Relaxed structures: Sn3Ge8Si

One point defect at a time was put into Sn3Ge8Si: Sn vacancy (next to 4 Ge); Sn vacancy (next to 2 Si and 2 Sn). The perfect cell has 24 atoms. Its lattice was held, and the atoms relaxed.

Sn3Ge8Si (Pmm2), relaxed in r2SCAN:
{"group": "Pmm2", "cell": {"a": 4.139, "b": 4.166, "c": 17.746}, "sites": [["Ge", "1a", 0, 0, 0.0013], ["Ge", "1a", 0, 0, 0.6659], ["Ge", "1b", 0, 0.5, 0.5884], ["Ge", "1b", 0, 0.5, 0.9234], ["Ge", "1c", 0.5, 0, 0.0795], ["Ge", "1d", 0.5, 0.5, 0.1577], ["Ge", "1d", 0.5, 0.5, 0.51], ["Ge", "1d", 0.5, 0.5, 0.8454], ["Si", "1b", 0, 0.5, 0.2327], ["Sn", "1a", 0, 0, 0.3184], ["Sn", "1c", 0.5, 0, 0.4213], ["Sn", "1c", 0.5, 0, 0.756]]}

Sn3Ge8Si (Pmm2), relaxed in PBEsol:
{"group": "Pmm2", "cell": {"a": 4.122, "b": 4.169, "c": 17.737}, "sites": [["Ge", "1a", 0, 0, 0.0796], ["Ge", "1b", 0, 0.5, 0.1574], ["Ge", "1b", 0, 0.5, 0.51], ["Ge", "1b", 0, 0.5, 0.8454], ["Ge", "1c", 0.5, 0, 0.0012], ["Ge", "1c", 0.5, 0, 0.6658], ["Ge", "1d", 0.5, 0.5, 0.5888], ["Ge", "1d", 0.5, 0.5, 0.9236], ["Si", "1d", 0.5, 0.5, 0.2325], ["Sn", "1a", 0, 0, 0.4216], ["Sn", "1a", 0, 0, 0.7564], ["Sn", "1c", 0.5, 0, 0.3177]]}

A neutral Sn vacancy (next to 4 Ge) in Sn3Ge8Si (Pmm2), 24-atom cell, relaxed in r2SCAN:
23
Lattice="-4.1656 4.1391 0 4.1656 4.1391 0 0 -4.1391 -17.7459" pbc="T T T"
Ge 0 0.006 -17.708
Ge 0 4.133 -17.708
Ge -2.083 0 -16.287
Ge 2.083 0 -16.287
Ge -2.106 2.07 -14.892
Ge 2.106 2.07 -14.892
Sn 0 2.07 -13.276
Ge 0 -0.316 -11.969
Ge 0 4.455 -11.969
Ge -2.083 0 -10.563
Ge 2.083 0 -10.563
Ge -2.027 2.07 -9.141
Ge 2.027 2.07 -9.141
Sn 0 6.209 -7.599
Sn 0 2.07 -7.497
Sn 0 -0.036 -5.648
Sn 0 4.175 -5.648
Si -2.083 4.139 -4.112
Si 2.083 4.139 -4.112
Ge -2.075 2.07 -2.766
Ge 2.075 2.07 -2.766
Ge 0 2.07 -1.365
Ge 0 6.209 -1.366

A neutral Sn vacancy (next to 4 Ge) in Sn3Ge8Si (Pmm2), 24-atom cell, relaxed in PBEsol:
23
Lattice="-4.1689 4.122 0 4.1689 4.122 0 0 -4.122 -17.7373" pbc="T T T"
Ge 0 0.037 -17.63
Ge 0 4.085 -17.63
Ge -2.084 0 -16.198
Ge 2.084 0 -16.198
Ge -2.278 2.061 -14.763
Ge 2.278 2.061 -14.763
Sn 0 2.061 -13.327
Ge 0 -0.4 -12.073
Ge 0 4.522 -12.073
Ge -2.084 0 -10.651
Ge 2.084 0 -10.651
Ge -1.999 2.061 -9.208
Ge 1.999 2.061 -9.208
Sn 0 6.183 -7.68
Sn 0 2.061 -7.506
Sn 0 -0.068 -5.65
Sn 0 4.19 -5.65
Si -2.084 4.122 -4.101
Si 2.084 4.122 -4.101
Ge -2.06 2.061 -2.735
Ge 2.06 2.061 -2.735
Ge 0 6.183 -1.351
Ge 0 2.061 -1.285

A neutral Sn vacancy (next to 2 Si and 2 Sn) in Sn3Ge8Si (Pmm2), 24-atom cell, relaxed in r2SCAN:
23
Lattice="-4.1656 4.1391 0 4.1656 4.1391 0 0 -4.1391 -17.7459" pbc="T T T"
Ge -2.098 -0.087 -16.459
Ge 2.068 -0.087 -16.459
Ge -2.081 1.982 -15.056
Ge 2.051 1.982 -15.056
Sn -0.015 -2.157 -13.463
Sn -0.015 1.982 -13.424
Ge -0.015 -0.11 -11.824
Ge -0.015 4.074 -11.824
Ge -2.098 -0.087 -10.403
Ge 2.068 -0.087 -10.403
Ge -1.938 1.982 -8.991
Ge 1.908 1.982 -8.991
Sn -0.015 6.121 -7.496
Sn -0.015 0.333 -5.825
Sn -0.015 3.631 -5.825
Si -2.098 4.052 -4.277
Si 2.068 4.052 -4.277
Ge -2.166 1.982 -2.935
Ge 2.136 1.982 -2.935
Ge -0.015 1.982 -1.575
Ge -0.015 6.121 -1.472
Ge -0.015 4.03 -0.119
Ge -0.015 8.212 -0.119

A neutral Sn vacancy (next to 2 Si and 2 Sn) in Sn3Ge8Si (Pmm2), 24-atom cell, relaxed in PBEsol:
23
Lattice="-4.1689 4.122 0 4.1689 4.122 0 0 -4.122 -17.7373" pbc="T T T"
Ge -2.099 -0.087 -16.457
Ge 2.069 -0.087 -16.457
Ge -2.066 1.974 -15.032
Ge 2.036 1.974 -15.032
Sn -0.015 -2.148 -13.458
Sn -0.015 1.974 -13.355
Ge -0.015 -0.139 -11.752
Ge -0.015 4.087 -11.752
Ge -2.099 -0.087 -10.326
Ge 2.069 -0.087 -10.326
Ge -1.788 1.974 -8.886
Ge 1.758 1.974 -8.886
Sn -0.015 6.096 -7.562
Sn -0.015 0.357 -5.9
Sn -0.015 3.591 -5.9
Si -2.099 4.035 -4.338
Si 2.069 4.035 -4.338
Ge -2.173 1.974 -2.985
Ge 2.143 1.974 -2.985
Ge -0.015 1.974 -1.623
Ge -0.015 6.096 -1.498
Ge -0.015 4.004 -0.137
Ge -0.015 8.187 -0.137
